Relaxed structures: In7NP3As3

In In7NP3As3, every In atom was replaced by Al or Ga. Each began in the structure of In7NP3As3, and the atoms and the lattice relaxed within its symmetry.

In7NP3As3 (R3m), relaxed in PBEsol:
{"group": "R3m", "cell": {"a": 4.134, "c": 71.082}, "sites": [["As", "3a", 0, 0, 0.3901], ["As", "3a", 0, 0, 0.5394], ["As", "3a", 0, 0, 0.8221], ["In", "3a", 0, 0, 0.1415], ["In", "3a", 0, 0, 0.2909], ["In", "3a", 0, 0, 0.4269], ["In", "3a", 0, 0, 0.5764], ["In", "3a", 0, 0, 0.7095], ["In", "3a", 0, 0, 0.8589], ["In", "3a", 0, 0, 0.9949], ["N", "3a", 0, 0, 0.9645], ["P", "3a", 0, 0, 0.1058], ["P", "3a", 0, 0, 0.255], ["P", "3a", 0, 0, 0.6739]]}

In7NP3As3 (R3m), relaxed in HISS:
{"group": "R3m", "cell": {"a": 4.123, "c": 70.612}, "sites": [["As", "3a", 0, 0, 0.178], ["As", "3a", 0, 0, 0.4607], ["As", "3a", 0, 0, 0.6099], ["In", "3a", 0, 0, 0.0049], ["In", "3a", 0, 0, 0.1411], ["In", "3a", 0, 0, 0.2902], ["In", "3a", 0, 0, 0.4238], ["In", "3a", 0, 0, 0.573], ["In", "3a", 0, 0, 0.7094], ["In", "3a", 0, 0, 0.8583], ["N", "3a", 0, 0, 0.0353], ["P", "3a", 0, 0, 0.3261], ["P", "3a", 0, 0, 0.7452], ["P", "3a", 0, 0, 0.8941]]}

Al7NP3As3 (R3m), unstable to distortion according to a learned potential, relaxed in PBEsol:
{"group": "R3m", "cell": {"a": 3.83, "c": 65.851}, "sites": [["Al", "3a", 0, 0, 0.1416], ["Al", "3a", 0, 0, 0.2915], ["Al", "3a", 0, 0, 0.4267], ["Al", "3a", 0, 0, 0.577], ["Al", "3a", 0, 0, 0.709], ["Al", "3a", 0, 0, 0.8593], ["Al", "3a", 0, 0, 0.9937], ["As", "3a", 0, 0, 0.3896], ["As", "3a", 0, 0, 0.5399], ["As", "3a", 0, 0, 0.8222], ["N", "3a", 0, 0, 0.9651], ["P", "3a", 0, 0, 0.1057], ["P", "3a", 0, 0, 0.2558], ["P", "3a", 0, 0, 0.6731]]}

Al7NP3As3 (R3m), unstable to distortion according to a learned potential, relaxed in HISS:
{"group": "R3m", "cell": {"a": 3.818, "c": 65.664}, "sites": [["Al", "3a", 0, 0, 0.0063], ["Al", "3a", 0, 0, 0.1408], ["Al", "3a", 0, 0, 0.2909], ["Al", "3a", 0, 0, 0.4231], ["Al", "3a", 0, 0, 0.5733], ["Al", "3a", 0, 0, 0.7087], ["Al", "3a", 0, 0, 0.8584], ["As", "3a", 0, 0, 0.1779], ["As", "3a", 0, 0, 0.4603], ["As", "3a", 0, 0, 0.6104], ["N", "3a", 0, 0, 0.0347], ["P", "3a", 0, 0, 0.3268], ["P", "3a", 0, 0, 0.7443], ["P", "3a", 0, 0, 0.8943]]}

Ga7NP3As3 (R3m), unstable to distortion according to a learned potential, relaxed in PBEsol:
{"group": "R3m", "cell": {"a": 3.834, "c": 65.647}, "sites": [["As", "3a", 0, 0, 0.178], ["As", "3a", 0, 0, 0.4607], ["As", "3a", 0, 0, 0.6101], ["Ga", "3a", 0, 0, 0.0053], ["Ga", "3a", 0, 0, 0.141], ["Ga", "3a", 0, 0, 0.2906], ["Ga", "3a", 0, 0, 0.4234], ["Ga", "3a", 0, 0, 0.573], ["Ga", "3a", 0, 0, 0.7091], ["Ga", "3a", 0, 0, 0.8585], ["N", "3a", 0, 0, 0.035], ["P", "3a", 0, 0, 0.3262], ["P", "3a", 0, 0, 0.745], ["P", "3a", 0, 0, 0.8942]]}

Ga7NP3As3 (R3m), unstable to distortion according to a learned potential, relaxed in HISS:
{"group": "R3m", "cell": {"a": 3.821, "c": 65.362}, "sites": [["As", "3a", 0, 0, 0.3899], ["As", "3a", 0, 0, 0.5393], ["As", "3a", 0, 0, 0.8219], ["Ga", "3a", 0, 0, 0.1416], ["Ga", "3a", 0, 0, 0.2907], ["Ga", "3a", 0, 0, 0.4271], ["Ga", "3a", 0, 0, 0.5764], ["Ga", "3a", 0, 0, 0.7097], ["Ga", "3a", 0, 0, 0.859], ["Ga", "3a", 0, 0, 0.9948], ["N", "3a", 0, 0, 0.9651], ["P", "3a", 0, 0, 0.1058], ["P", "3a", 0, 0, 0.255], ["P", "3a", 0, 0, 0.6738]]}
